Monoclinic K2CoO2 from first principles

The starting structure is Materials Project mp-28890.

VASP relaxed the atoms and the lattice in PBE+U, with PBE PAW potentials (O, K_sv, Co), a 520 eV cutoff, Gaussian smearing of 0.05 eV, U = 3.32 eV on Co d and 4×3×4 k-points along the computed cell's own vectors. r2SCAN was run once at that geometry, with no U, from the same starting spins. The spins are collinear and spin–orbit coupling is left out, so no moment has an orbital part. An atom's moment is the part within a sphere round it, so the atoms' moments needn't add up to the cell's. In a test, such moments on V to Ni lay typically 0.2 to 0.4 μB from measured ordered moments. In a test, a search of spin orders like the one below ended with antiparallel spins for three in four known antiferromagnets, and with parallel ones for seven in eight ferromagnets.

Computing times, on virtual CPUs of a shared Intel Xeon server
Method | k-points | Work | Runs | Total CPU time
PBE+U (VASP) | 4×3×4 | 1 cell of 20 atoms, relaxed | 11 | 6.9 h
r2SCAN (VASP) | 4×3×4 | 1 cell of 20 atoms, fixed geometry | 1 | 1.7 h
A total includes any relaxation, mostly from another method's geometry, and further runs for band edges, spin states, other properties or references, whose cells and meshes can differ.

The PBE+U formation energy is against the pure elements, each relaxed by the same method but with no U on Co. It includes the fitted corrections of Wang et al. (2021) that the Materials Project uses: −0.687 eV for each O and −1.638 eV for each Co. In a test on known compounds, such values lay typically 0.05 eV per atom from measured enthalpies, and over 0.18 in one case of ten. It doesn't show whether the crystal is stable against other compounds.

Net spin moment of the 20-atom cell: PBE+U gives 0.00 μB, r2SCAN gives 0.00 μB
Formation energy: PBE+U gives −1.454 eV/atom
Volume: PBE+U gives 19.89 Å³ per atom

In PBE+U the state given has antiparallel spins that cancel, and a gap at the computed k-points. Its spins started with sizes of 4 μB on Co. The crystal was first relaxed from a start with parallel spins, and two other patterns of signs were then tried at that geometry. The lower lay 343 meV per atom of Co below the first state, so it was relaxed in its turn and is the one given. The first had parallel spins, with a net moment of 12.00 μB for this cell. An order that wasn't tried may lie lower. The relaxation kept the symmetry of the atoms and their starting spins. Any distortions of under 0.02 Å were then averaged out.

The crystal is monoclinic (P21/c). Its 20-atom cell in extended XYZ format, in Å:
20
Lattice="6.6685 0 -0.0114 0 9.5772 0 -3.299 0 6.2358" pbc="T T T"
O 0.97 4.93 4.332
O 2.62 9.436 1.214
O 0.75 0.141 5.01
O 2.399 4.648 1.892
O 5.486 1.434 1.635
O -0.467 6.223 1.472
O -2.117 8.143 4.59
O 3.837 3.355 4.753
K 2.169 7.293 5.403
K -0.449 2.505 3.939
K 3.818 7.073 2.285
K 1.201 2.284 0.822
K -1.483 5.606 5.569
K 3.203 0.818 3.774
K 4.853 3.971 0.656
K 0.166 8.759 2.451
Co -0.948 8.944 5.648
Co 2.668 4.155 3.695
Co 0.701 5.422 2.53
Co 4.318 0.633 0.577

Spin moments in μB, in the same order of atoms:
PBE+U: −0.01 0.01 −0.01 0.01 −0.18 −0.18 0.18 0.18 0.00 0.00 0.00 0.00 0.00 0.00 0.00 0.00 2.50 2.50 −2.50 −2.50
r2SCAN: −0.02 0.02 −0.02 0.02 −0.24 −0.24 0.24 0.24 0.00 0.00 0.00 0.00 0.00 0.00 0.00 0.00 2.42 2.42 −2.42 −2.42